Relaxed structures: Hf3Ni4As4

One point defect at a time was put into Hf3Ni4As4: Ni-on-As antisite (site 2 of 2); Hf vacancy (site 1 of 2). The perfect cell has 33 atoms. Its lattice was held, and the atoms relaxed.

Hf3Ni4As4 (Fmm2), relaxed in r2SCAN:
{"group": "Fmm2", "cell": {"a": 8.139, "b": 8.139, "c": 11.381}, "sites": [["As", "4a", 0, 0, 0.256], ["As", "4a", 0, 0, 0.7442], ["As", "8b", 0.25, 0.25, 0], ["Hf", "4a", 0, 0, 0], ["Hf", "8b", 0.25, 0.25, 0.25], ["Ni", "8c", 0, 0.2493, 0.625], ["Ni", "8d", 0.2494, 0, 0.3749]]}

Hf3Ni4As4 (Fmm2), relaxed in PBEsol:
{"group": "Fmm2", "cell": {"a": 8.097, "b": 8.097, "c": 11.323}, "sites": [["As", "4a", 0, 0, 0.2564], ["As", "4a", 0, 0, 0.7438], ["As", "8b", 0.25, 0.25, 0], ["Hf", "4a", 0, 0, 0], ["Hf", "8b", 0.25, 0.25, 0.25], ["Ni", "8c", 0, 0.2488, 0.3754], ["Ni", "8d", 0.2487, 0, 0.6246]]}

A neutral Ni-on-As antisite (site 2 of 2) in Hf3Ni4As4 (Fmm2), 33-atom cell, relaxed in r2SCAN:
{"group": "Fmm2", "cell": {"a": 8.139, "b": 24.417, "c": 11.381}, "sites": [["As", "4a", 0, 0, 0.2472], ["As", "8b", 0.25, 0.25, 0.4983], ["As", "8c", 0, 0.1648, 0.2437], ["As", "8c", 0, 0.1678, 0.7496], ["As", "16e", 0.2434, 0.0813, 0.5033], ["Hf", "4a", 0, 0, 0.9698], ["Hf", "8b", 0.25, 0.25, 0.247], ["Hf", "8c", 0, 0.1666, 0.4972], ["Hf", "16e", 0.2374, 0.0812, 0.756], ["Ni", "4a", 0, 0, 0.7419], ["Ni", "8c", 0, 0.0824, 0.372], ["Ni", "8c", 0, 0.1024, 0.9033], ["Ni", "8c", 0, 0.2489, 0.8738], ["Ni", "8d", 0.2444, 0, 0.1215], ["Ni", "16e", 0.2468, 0.1653, 0.1228]]}

A neutral Ni-on-As antisite (site 2 of 2) in Hf3Ni4As4 (Fmm2), 33-atom cell, relaxed in PBEsol:
{"group": "Fmm2", "cell": {"a": 8.097, "b": 24.291, "c": 11.323}, "sites": [["As", "4a", 0, 0, 0.7527], ["As", "8b", 0.25, 0.25, 0.0016], ["As", "8c", 0, 0.1647, 0.7567], ["As", "8c", 0, 0.1679, 0.2506], ["As", "16e", 0.2424, 0.0812, 0.4966], ["Hf", "4a", 0, 0, 0.0304], ["Hf", "8b", 0.25, 0.25, 0.2531], ["Hf", "8c", 0, 0.1666, 0.5029], ["Hf", "16e", 0.2362, 0.0813, 0.2436], ["Ni", "4a", 0, 0, 0.259], ["Ni", "8c", 0, 0.0823, 0.6282], ["Ni", "8c", 0, 0.103, 0.0949], ["Ni", "8c", 0, 0.2485, 0.1255], ["Ni", "8d", 0.2446, 0, 0.8791], ["Ni", "16e", 0.2454, 0.1652, 0.878]]}

A neutral Hf vacancy (site 1 of 2) in Hf3Ni4As4 (Fmm2), 33-atom cell, spin-polarized, relaxed in r2SCAN:
{"group": "Fmm2", "cell": {"a": 8.139, "b": 24.417, "c": 11.381}, "sites": [["As", "4a", 0, 0, 0.2492], ["As", "4a", 0, 0, 0.737], ["As", "8b", 0.25, 0.25, 0.003], ["As", "8c", 0, 0.1649, 0.7592], ["As", "8c", 0, 0.1665, 0.2462], ["As", "16e", 0.2491, 0.0841, 0.4986], ["Hf", "8b", 0.25, 0.25, 0.2532], ["Hf", "8c", 0, 0.166, 0.5012], ["Hf", "16e", 0.2494, 0.0811, 0.2483], ["Ni", "8c", 0, 0.0754, 0.8822], ["Ni", "8c", 0, 0.0824, 0.3749], ["Ni", "8c", 0, 0.2482, 0.8787], ["Ni", "8d", 0.2328, 0, 0.1108], ["Ni", "16e", 0.2488, 0.1666, 0.1267]]}

A neutral Hf vacancy (site 1 of 2) in Hf3Ni4As4 (Fmm2), 33-atom cell, spin-polarized, relaxed in PBEsol (doubtful):
{"group": "Fmm2", "cell": {"a": 8.097, "b": 24.291, "c": 11.323}, "sites": [["As", "4a", 0, 0, 0.2658], ["As", "4a", 0, 0, 0.7555], ["As", "8b", 0.25, 0.25, 0.4966], ["As", "8c", 0, 0.1648, 0.2389], ["As", "8c", 0, 0.1663, 0.7535], ["As", "16e", 0.249, 0.0841, 0.0016], ["Hf", "8b", 0.25, 0.25, 0.2465], ["Hf", "8c", 0, 0.1656, 0.4983], ["Hf", "16e", 0.2498, 0.0808, 0.7513], ["Ni", "8c", 0, 0.0753, 0.1198], ["Ni", "8c", 0, 0.0812, 0.6236], ["Ni", "8c", 0, 0.248, 0.1201], ["Ni", "8d", 0.2373, 0, 0.889], ["Ni", "16e", 0.2478, 0.1666, 0.8736]]}
